Relaxed structures: B2O3

In B2O3, one O atom in 18 (3-fold site) was replaced by H, P or Br. All runs used one cell of 30 atoms, in which the atoms and the lattice relaxed.

B2O3 (Cmc21), relaxed in HSE06:
{"group": "Cmc2_1", "cell": {"a": 7.799, "b": 4.618, "c": 4.125}, "sites": [["B", "8b", 0.1656, 0.1579, 0.5012], ["O", "4a", 0, 0.2417, 0.436], ["O", "8b", 0.2107, 0.1295, 0.8509]]}

H substituting for O (3-fold site) in B2O3 (Cmc21), 1 in 18, spin-polarized, relaxed in HSE06:
30
Lattice="-3.938 -2.317 4.0772 3.9032 -2.2657 4.074 0.029 4.7089 4.1482" pbc="T T T"
B 1.203 -0.843 1.993
B -1.37 -0.75 2.086
O 1.677 -0.541 3.393
O -1.706 -0.604 3.534
O 0.011 1.112 3.781
B -2.675 -1.676 4.121
B 2.587 -1.561 4.076
B -1.29 0.766 4.111
B 1.32 0.783 4.053
O 2.229 -1.684 5.519
O 1.69 0.654 5.506
H -2.075 -1.364 5.645
O -1.592 0.745 5.555
O 0.018 -1.021 5.883
O -0.059 3.505 5.968
B 1.308 -0.654 6.141
B -1.252 -0.581 6.174
B 2.637 1.645 6.154
B -2.611 1.66 6.156
O -1.645 -0.512 7.596
O 1.666 -0.502 7.578
O -2.26 1.78 7.6
O 2.258 1.815 7.593
O -0.01 1.194 7.93
O -0.038 -3.509 7.97
B -1.302 0.801 8.206
B 1.286 0.832 8.203
O -1.682 0.668 9.629
O 1.59 0.738 9.655
O 0.002 -1.029 9.977

H substituting for O (3-fold site) in B2O3 (Cmc21), 1 in 18, spin-polarized, relaxed in PBEsol:
30
Lattice="-3.9561 -2.3251 4.086 3.9118 -2.2725 4.0745 0.0255 4.7146 4.1475" pbc="T T T"
B 1.198 -0.854 1.991
B -1.375 -0.76 2.095
O 1.675 -0.545 3.394
O -1.705 -0.605 3.546
O 0.008 1.126 3.77
B 1.317 0.782 4.049
B 2.598 -1.564 4.08
B -1.294 0.767 4.111
B -2.686 -1.678 4.161
O 2.238 -1.69 5.528
O 1.682 0.652 5.509
H -2.108 -1.379 5.623
O -1.591 0.751 5.566
O 0.009 -1.039 5.871
O -0.071 3.484 5.965
B 1.303 -0.664 6.142
B -1.256 -0.58 6.174
B 2.645 1.638 6.155
B -2.63 1.66 6.168
O -1.652 -0.523 7.599
O 1.654 -0.51 7.586
O -2.28 1.779 7.619
O 2.267 1.809 7.601
O -0.019 1.201 7.923
O -0.043 -3.509 7.983
B -1.312 0.801 8.213
B 1.278 0.831 8.207
O -1.69 0.661 9.641
O 1.571 0.738 9.669
O -0.007 -1.053 9.979

H substituting for O (3-fold site) in B2O3 (Cmc21), 1 in 18, spin-polarized, relaxed in r2SCAN:
30
Lattice="-3.946 -2.3247 4.0864 3.9039 -2.2698 4.0782 0.0285 4.7065 4.1468" pbc="T T T"
B 1.193 -0.86 1.997
B -1.37 -0.762 2.093
O 1.666 -0.55 3.401
O -1.698 -0.607 3.542
O 0.01 1.126 3.773
B -2.682 -1.672 4.142
B 2.593 -1.562 4.084
B -1.287 0.77 4.115
B 1.316 0.782 4.052
O 2.24 -1.689 5.53
O 1.679 0.65 5.512
H -2.096 -1.356 5.635
O -1.58 0.75 5.565
O 0.013 -1.043 5.876
O -0.068 3.468 5.965
B 1.301 -0.667 6.146
B -1.255 -0.591 6.173
B 2.643 1.631 6.158
B -2.62 1.651 6.165
O -1.642 -0.526 7.602
O 1.65 -0.512 7.588
O -2.275 1.772 7.616
O 2.268 1.802 7.603
O -0.016 1.2 7.929
O -0.043 -3.502 7.981
B -1.305 0.795 8.215
B 1.277 0.829 8.212
O -1.679 0.655 9.643
O 1.569 0.733 9.67
O -0.002 -1.059 9.982

Br substituting for O (3-fold site) in B2O3 (Cmc21), 1 in 18, spin-polarized, relaxed in HSE06:
30
Lattice="-4.1172 -2.7651 4.1724 4.0191 -2.305 4.3421 0.3605 4.995 4.2193" pbc="T T T"
B 1.077 -1.186 2.141
B -1.496 -0.934 2.14
O -2.092 -0.663 3.514
O 1.531 -1.015 3.706
O -0.147 0.608 3.776
B -2.888 -1.844 4.069
B -1.507 0.668 4.143
B 2.662 -1.836 4.328
B 0.644 -0.245 4.405
O -1.522 0.812 5.599
O 2.404 -1.872 5.811
O 0.459 -0.528 5.771
O 2.469 0.588 5.855
Br -2.225 -1.916 5.987
B -0.906 -0.3 6.323
B -2.44 1.751 6.322
O 0.114 3.451 6.294
B 1.881 -0.517 6.404
B 3.071 1.751 6.369
O -1.022 -0.33 7.673
O -1.987 1.872 7.74
O 1.82 -0.509 7.867
O 2.674 1.82 7.95
O -0.226 -4.037 8.195
B -0.968 0.8 8.452
O 0.293 1.419 8.473
B 1.591 0.976 8.59
O -1.633 0.283 9.876
O 1.93 0.802 10.021
O 0.317 -0.98 10.415

Br substituting for O (3-fold site) in B2O3 (Cmc21), 1 in 18, spin-polarized, relaxed in PBEsol:
30
Lattice="-4.134 -2.7645 4.178 4.0324 -2.3096 4.3417 0.3551 4.9997 4.2221" pbc="T T T"
B -1.497 -0.937 2.144
B 1.087 -1.192 2.16
O -2.096 -0.662 3.525
O 1.53 -1.025 3.699
O -0.15 0.618 3.771
B -2.904 -1.842 4.079
B -1.515 0.668 4.15
B 2.677 -1.841 4.325
B 0.649 -0.235 4.406
O -1.522 0.821 5.611
O 2.419 -1.873 5.813
O 0.451 -0.547 5.773
O 2.456 0.593 5.845
Br -2.265 -1.916 6.003
B -0.906 -0.298 6.335
B -2.458 1.753 6.329
O 0.111 3.454 6.289
B 1.879 -0.521 6.404
B 3.077 1.751 6.366
O -1.029 -0.338 7.689
O -2.007 1.87 7.755
O 1.815 -0.509 7.873
O 2.687 1.814 7.952
O -0.232 -4.031 8.183
B -0.981 0.809 8.462
O 0.288 1.434 8.468
B 1.586 0.976 8.589
O -1.639 0.296 9.889
O 1.923 0.805 10.031
O 0.313 -0.995 10.406

Br substituting for O (3-fold site) in B2O3 (Cmc21), 1 in 18, spin-polarized, relaxed in r2SCAN:
30
Lattice="-4.1338 -2.7708 4.1864 4.0222 -2.3006 4.3499 0.3633 5.0061 4.2354" pbc="T T T"
B -1.503 -0.94 2.151
O -2.101 -0.667 3.527
O 1.528 -1.019 3.721
O -0.151 0.608 3.788
B -2.906 -1.84 4.079
B -1.509 0.68 4.162
B 2.667 -1.833 4.338
B 0.638 -0.253 4.418
O -1.52 0.824 5.622
O 2.419 -1.87 5.829
O 0.454 -0.537 5.787
O 2.465 0.596 5.869
Br -2.249 -1.909 6.011
B -0.907 -0.297 6.349
B -2.454 1.756 6.342
O 0.105 3.437 6.319
B 1.883 -0.512 6.424
B 3.077 1.76 6.371
B 1.428 3.809 6.369
O -1.013 -0.323 7.702
O -2.004 1.876 7.767
O 1.814 -0.504 7.888
O 2.684 1.827 7.984
O -0.242 -4.03 8.206
B -0.97 0.818 8.469
O 0.288 1.448 8.494
B 1.587 1.007 8.621
O -1.646 0.288 9.909
O 1.914 0.82 10.054
O 0.308 -0.98 10.434
